Relaxed structures: Li3NbS4

In Li3NbS4, one S atom in 16 was replaced by Cl, As or Se. All runs used one cell of 32 atoms, in which the atoms and the lattice relaxed.

Cl substituting for S in Li3NbS4 (P-43m), 1 in 16, spin-polarized, relaxed in r2SCAN (VASP) (doubtful):
{"group": "R3m", "cell": {"a": 17.132, "c": 10.444}, "sites": [["Cl", "3a", 0, 0, 0.2725], ["Li", "9b", 0.084, 0.1681, 0.6632], ["Li", "9b", 0.1748, 0.0874, 0.345], ["Li", "18c", 0.0007, 0.2502, 0.9985], ["Nb", "3a", 0, 0, 0.5026], ["Nb", "9b", 0.1672, 0.3344, 0.8317], ["S", "9b", 0.095, 0.19, 0.9036], ["S", "9b", 0.1456, 0.0728, 0.5751], ["S", "9b", 0.1676, 0.3351, 0.6145], ["S", "18c", 0.0951, 0.4064, 0.9058]]}

Cl substituting for S in Li3NbS4 (P-43m), 1 in 16, spin-polarized, relaxed in PBEsol (VASP):
{"group": "R3m", "cell": {"a": 17.024, "c": 10.384}, "sites": [["Cl", "3a", 0, 0, 0.2712], ["Li", "9b", 0.0832, 0.1664, 0.6651], ["Li", "9b", 0.1766, 0.0883, 0.3436], ["Li", "18c", 0.084, 0.417, 0.6654], ["Nb", "3a", 0, 0, 0.4998], ["Nb", "9b", 0.0007, 0.5003, 0.4987], ["S", "9b", 0.0003, 0.5001, 0.2806], ["S", "9b", 0.0939, 0.1877, 0.9046], ["S", "9b", 0.1453, 0.0726, 0.5744], ["S", "18c", 0.0942, 0.4054, 0.906]]}

As substituting for S in Li3NbS4 (P-43m), 1 in 16, spin-polarized, relaxed in r2SCAN (VASP) (doubtful):
{"group": "R3m", "cell": {"a": 17.249, "c": 10.394}, "sites": [["As", "3a", 0, 0, 0.2623], ["Li", "9b", 0.0833, 0.1666, 0.6638], ["Li", "9b", 0.1769, 0.0885, 0.3431], ["Li", "18c", 0.0862, 0.418, 0.6662], ["Nb", "3a", 0, 0, 0.4989], ["Nb", "9b", 0.0023, 0.5011, 0.4998], ["S", "9b", 0.0005, 0.5002, 0.2815], ["S", "9b", 0.0938, 0.1875, 0.9047], ["S", "9b", 0.1437, 0.0719, 0.573], ["S", "18c", 0.0938, 0.4024, 0.9072]]}

As substituting for S in Li3NbS4 (P-43m), 1 in 16, spin-polarized, relaxed in PBEsol (VASP):
{"group": "R3m", "cell": {"a": 17.085, "c": 10.389}, "sites": [["As", "3a", 0, 0, 0.2642], ["Li", "9b", 0.0835, 0.167, 0.6639], ["Li", "9b", 0.1771, 0.0885, 0.3443], ["Li", "18c", 0.0855, 0.4182, 0.6662], ["Nb", "3a", 0, 0, 0.5003], ["Nb", "9b", 0.0014, 0.5007, 0.4991], ["S", "9b", 0.0937, 0.1873, 0.9038], ["S", "9b", 0.1448, 0.0724, 0.5739], ["S", "9b", 0.1668, 0.3335, 0.6145], ["S", "18c", 0.0936, 0.4037, 0.9066]]}

Se substituting for S in Li3NbS4 (P-43m), 1 in 16, relaxed in r2SCAN (VASP) (doubtful):
{"group": "R3m", "cell": {"a": 17.205, "c": 10.407}, "sites": [["Li", "9b", 0.0836, 0.1672, 0.6641], ["Li", "9b", 0.1713, 0.0856, 0.3376], ["Li", "18c", 0.0856, 0.4187, 0.667], ["Nb", "3a", 0, 0, 0.4989], ["Nb", "9b", 0.0013, 0.5006, 0.5002], ["S", "9b", 0.094, 0.1879, 0.9048], ["S", "9b", 0.1433, 0.0717, 0.5731], ["S", "9b", 0.1669, 0.3338, 0.6155], ["S", "18c", 0.094, 0.4033, 0.9075], ["Se", "3a", 0, 0, 0.2684]]}

Se substituting for S in Li3NbS4 (P-43m), 1 in 16, relaxed in PBEsol (VASP):
{"group": "R3m", "cell": {"a": 17.075, "c": 10.373}, "sites": [["Li", "9b", 0.083, 0.166, 0.6662], ["Li", "9b", 0.1714, 0.0857, 0.337], ["Li", "18c", 0.0849, 0.4173, 0.6667], ["Nb", "3a", 0, 0, 0.4985], ["Nb", "9b", 0.0017, 0.5008, 0.5003], ["S", "9b", 0.0009, 0.5004, 0.2819], ["S", "9b", 0.0936, 0.1872, 0.9061], ["S", "9b", 0.144, 0.072, 0.573], ["S", "18c", 0.0936, 0.4038, 0.9067], ["Se", "3a", 0, 0, 0.2676]]}
